Relaxed structures: Au2O3Cl

In Au2O3Cl, every Cl atom was replaced by F, Br or I. Each began in the structure of Au2O3Cl, and the atoms and the lattice relaxed within its symmetry.

Au2O3Br (R-3m), held on the lattice of Au2O3Cl, relaxed in PBEsol (VASP):
{"group": "R-3m", "cell": {"a": 6.686, "c": 14.985}, "sites": [["Au", "3b", 0, 0, 0.5], ["Au", "9e", 0, 0.5, 0], ["Br", "6c", 0, 0, 0.1859], ["O", "18h", 0.0664, 0.5332, 0.2679]]}
